Relaxed structures: Y2H2ClI3

One point defect at a time was put into Y2H2ClI3: I-on-Cl antisite; Y vacancy (site 1 of 2). The perfect cell has 32 atoms. Its lattice was held, and the atoms relaxed.

Y2H2ClI3 (P3m1), relaxed in r2SCAN+D3(BJ):
{"group": "P3m1", "cell": {"a": 3.928, "c": 14.862}, "sites": [["Cl", "1c", "2/3", "1/3", 0.6328], ["H", "1a", 0, 0, 0.5179], ["H", "1c", "2/3", "1/3", 0.9943], ["I", "1a", 0, 0, 0.1375], ["I", "1a", 0, 0, 0.8511], ["I", "1c", "2/3", "1/3", 0.3766], ["Y", "1b", "1/3", "2/3", 0.5211], ["Y", "1b", "1/3", "2/3", 0.9941]]}

Y2H2ClI3 (P3m1), relaxed in r2SCAN+D3(BJ)-ATM:
{"group": "P3m1", "cell": {"a": 3.932, "c": 14.954}, "sites": [["Cl", "1b", "1/3", "2/3", 0.6319], ["H", "1a", 0, 0, 0.5178], ["H", "1b", "1/3", "2/3", 0.9945], ["I", "1a", 0, 0, 0.1368], ["I", "1a", 0, 0, 0.8521], ["I", "1b", "1/3", "2/3", 0.3773], ["Y", "1c", "2/3", "1/3", 0.5209], ["Y", "1c", "2/3", "1/3", 0.9943]]}

A neutral I-on-Cl antisite in Y2H2ClI3 (P3m1), 32-atom cell, relaxed in r2SCAN+D3(BJ):
{"group": "P3m1", "cell": {"a": 7.857, "c": 14.862}, "sites": [["Cl", "3d", 0.0012, 0.5006, 0.6263], ["H", "1a", 0, 0, 0.9985], ["H", "1b", "1/3", "2/3", 0.5102], ["H", "3d", 0.0009, 0.5004, 0.9993], ["H", "3d", 0.3323, 0.1661, 0.5119], ["I", "1a", 0, 0, 0.372], ["I", "1a", 0, 0, 0.6535], ["I", "1b", "1/3", "2/3", 0.1414], ["I", "1b", "1/3", "2/3", 0.8545], ["I", "3d", 0.3323, 0.1662, 0.1417], ["I", "3d", 0.3369, 0.1685, 0.8573], ["I", "3d", 0.5007, 0.0014, 0.3701], ["Y", "1c", "2/3", "1/3", 0.0004], ["Y", "1c", "2/3", "1/3", 0.5155], ["Y", "3d", 0.1669, 0.3338, 0.9985], ["Y", "3d", 0.1687, 0.3374, 0.5135]]}

A neutral I-on-Cl antisite in Y2H2ClI3 (P3m1), 32-atom cell, relaxed in rVV10:
{"group": "P3m1", "cell": {"a": 7.915, "c": 14.755}, "sites": [["Cl", "3d", 0.3344, 0.1672, 0.6294], ["H", "1b", "1/3", "2/3", 0.9978], ["H", "1c", "2/3", "1/3", 0.511], ["H", "3d", 0.1671, 0.3341, 0.5125], ["H", "3d", 0.3345, 0.1673, 0.999], ["I", "1b", "1/3", "2/3", 0.3696], ["I", "1b", "1/3", "2/3", 0.6558], ["I", "1c", "2/3", "1/3", 0.1439], ["I", "1c", "2/3", "1/3", 0.8503], ["I", "3d", 0.1642, 0.3284, 0.854], ["I", "3d", 0.1673, 0.3347, 0.1443], ["I", "3d", 0.3317, 0.1658, 0.3678], ["Y", "1a", 0, 0, 0.0005], ["Y", "1a", 0, 0, 0.5166], ["Y", "3d", 0.5003, 0.0006, 0.9978], ["Y", "3d", 0.5022, 0.0043, 0.5142]]}

A neutral I-on-Cl antisite in Y2H2ClI3 (P3m1), 32-atom cell, relaxed in r2SCAN+D3(BJ)-ATM:
{"group": "P3m1", "cell": {"a": 7.865, "c": 14.954}, "sites": [["Cl", "3d", 0.3345, 0.1672, 0.6253], ["H", "1b", "1/3", "2/3", 0.9987], ["H", "1c", "2/3", "1/3", 0.51], ["H", "3d", 0.1673, 0.3345, 0.5117], ["H", "3d", 0.3341, 0.1671, 0.9995], ["I", "1b", "1/3", "2/3", 0.3726], ["I", "1b", "1/3", "2/3", 0.653], ["I", "1c", "2/3", "1/3", 0.1408], ["I", "1c", "2/3", "1/3", 0.8556], ["I", "3d", 0.165, 0.3301, 0.8582], ["I", "3d", 0.1671, 0.3342, 0.1411], ["I", "3d", 0.3319, 0.166, 0.3707], ["Y", "1a", 0, 0, 0.0005], ["Y", "1a", 0, 0, 0.5151], ["Y", "3d", 0.5002, 0.0004, 0.9988], ["Y", "3d", 0.502, 0.004, 0.5133]]}

A neutral Y vacancy (site 1 of 2) in Y2H2ClI3 (P3m1), 32-atom cell, spin-polarized, relaxed in r2SCAN+D3(BJ):
{"group": "P3m1", "cell": {"a": 7.857, "c": 14.862}, "sites": [["Cl", "1b", "1/3", "2/3", 0.6315], ["Cl", "3d", 0.3334, 0.1667, 0.6317], ["H", "1b", "1/3", "2/3", 0.9953], ["H", "1c", "2/3", "1/3", 0.5169], ["H", "3d", 0.1666, 0.3332, 0.5168], ["H", "3d", 0.3825, 0.1913, 0.9962], ["I", "1b", "1/3", "2/3", 0.3757], ["I", "1c", "2/3", "1/3", 0.1425], ["I", "1c", "2/3", "1/3", 0.8484], ["I", "3d", 0.1645, 0.329, 0.1384], ["I", "3d", 0.1649, 0.3298, 0.8515], ["I", "3d", 0.3334, 0.1667, 0.3759], ["Y", "1a", 0, 0, 0.5203], ["Y", "3d", 0.0002, 0.5001, 0.5202], ["Y", "3d", 0.0038, 0.5019, 0.9952]]}

A neutral Y vacancy (site 1 of 2) in Y2H2ClI3 (P3m1), 32-atom cell, spin-polarized, relaxed in rVV10:
{"group": "P3m1", "cell": {"a": 7.915, "c": 14.755}, "sites": [["Cl", "1b", "1/3", "2/3", 0.6338], ["Cl", "3d", 0.3333, 0.1667, 0.6341], ["H", "1b", "1/3", "2/3", 0.9952], ["H", "1c", "2/3", "1/3", 0.5172], ["H", "3d", 0.1666, 0.3333, 0.517], ["H", "3d", 0.3855, 0.1927, 0.9971], ["I", "1b", "1/3", "2/3", 0.3725], ["I", "1c", "2/3", "1/3", 0.1479], ["I", "1c", "2/3", "1/3", 0.8434], ["I", "3d", 0.1634, 0.3268, 0.1406], ["I", "3d", 0.1642, 0.3284, 0.8479], ["I", "3d", 0.3332, 0.1666, 0.3731], ["Y", "1a", 0, 0, 0.5208], ["Y", "3d", 0.0003, 0.5001, 0.5207], ["Y", "3d", 0.0034, 0.5017, 0.9953]]}

A neutral Y vacancy (site 1 of 2) in Y2H2ClI3 (P3m1), 32-atom cell, spin-polarized, relaxed in r2SCAN+D3(BJ)-ATM:
{"group": "P3m1", "cell": {"a": 7.865, "c": 14.954}, "sites": [["Cl", "1b", "1/3", "2/3", 0.6308], ["Cl", "3d", 0.3334, 0.1667, 0.6311], ["H", "1b", "1/3", "2/3", 0.9953], ["H", "1c", "2/3", "1/3", 0.5169], ["H", "3d", 0.1666, 0.3331, 0.5168], ["H", "3d", 0.3829, 0.1915, 0.9959], ["I", "1b", "1/3", "2/3", 0.3765], ["I", "1c", "2/3", "1/3", 0.1418], ["I", "1c", "2/3", "1/3", 0.8491], ["I", "3d", 0.1646, 0.3293, 0.1377], ["I", "3d", 0.165, 0.3301, 0.8523], ["I", "3d", 0.3334, 0.1667, 0.3766], ["Y", "1a", 0, 0, 0.5202], ["Y", "3d", 0.0002, 0.5001, 0.5202], ["Y", "3d", 0.0038, 0.5019, 0.9952]]}
